Relaxed structures: Sc2GeN

In Sc2GeN, every N atom was replaced by C or O. Each began in the structure of Sc2GeN, and the atoms and the lattice relaxed within its symmetry.

Sc2GeN (P63/mmc), relaxed in PBEsol (our DFT code):
{"group": "P6_3/mmc", "cell": {"a": 3.201, "c": 13.509}, "sites": [["Ge", "2c", "1/3", "2/3", 0.25], ["N", "2a", 0, 0, 0], ["Sc", "4f", "1/3", "2/3", 0.5893]]}

Sc2GeN (P63/mmc), relaxed in LDA (Quantum ESPRESSO):
{"group": "P6_3/mmc", "cell": {"a": 3.17, "c": 13.383}, "sites": [["Ge", "2c", "1/3", "2/3", 0.25], ["N", "2a", 0, 0, 0], ["Sc", "4f", "1/3", "2/3", 0.5894]]}

Sc2GeN (P63/mmc), relaxed in MS-PBEl (VASP):
{"group": "P6_3/mmc", "cell": {"a": 3.264, "c": 13.587}, "sites": [["Ge", "2c", "1/3", "2/3", 0.25], ["N", "2a", 0, 0, 0], ["Sc", "4f", "1/3", "2/3", 0.5906]]}

Sc2GeN (P63/mmc), relaxed in HSE06 (our DFT code):
{"group": "P6_3/mmc", "cell": {"a": 3.229, "c": 13.504}, "sites": [["Ge", "2c", "1/3", "2/3", 0.25], ["N", "2a", 0, 0, 0], ["Sc", "4f", "1/3", "2/3", 0.5899]]}

Sc2GeC (P63/mmc), unstable to distortion according to a learned potential, relaxed in LDA (Quantum ESPRESSO):
{"group": "P6_3/mmc", "cell": {"a": 3.25, "c": 13.782}, "sites": [["C", "2a", 0, 0, 0], ["Ge", "2c", "1/3", "2/3", 0.25], ["Sc", "4f", "1/3", "2/3", 0.5884]]}

Sc2GeC (P63/mmc), unstable to distortion according to a learned potential, relaxed in r2SCAN (our DFT code):
{"group": "P6_3/mmc", "cell": {"a": 3.32, "c": 13.969}, "sites": [["C", "2a", 0, 0, 0], ["Ge", "2c", "1/3", "2/3", 0.25], ["Sc", "4f", "1/3", "2/3", 0.5882]]}

Sc2GeO (P63/mmc), relaxed in LDA (Quantum ESPRESSO):
{"group": "P6_3/mmc", "cell": {"a": 3.145, "c": 13.241}, "sites": [["Ge", "2c", "1/3", "2/3", 0.25], ["O", "2a", 0, 0, 0], ["Sc", "4f", "1/3", "2/3", 0.5922]]}

Sc2GeO (P63/mmc), relaxed in r2SCAN (our DFT code):
{"group": "P6_3/mmc", "cell": {"a": 3.216, "c": 13.392}, "sites": [["Ge", "2c", "1/3", "2/3", 0.25], ["O", "2a", 0, 0, 0], ["Sc", "4f", "1/3", "2/3", 0.5934]]}

Sc2GeO (P63/mmc), relaxed in MS-PBEl (VASP):
{"group": "P6_3/mmc", "cell": {"a": 3.23, "c": 13.561}, "sites": [["Ge", "2c", "1/3", "2/3", 0.25], ["O", "2a", 0, 0, 0], ["Sc", "4f", "1/3", "2/3", 0.5944]]}

Sc2GeO (P63/mmc), relaxed in HSE06 (our DFT code):
{"group": "P6_3/mmc", "cell": {"a": 3.201, "c": 13.442}, "sites": [["Ge", "2c", "1/3", "2/3", 0.25], ["O", "2a", 0, 0, 0], ["Sc", "4f", "1/3", "2/3", 0.5931]]}
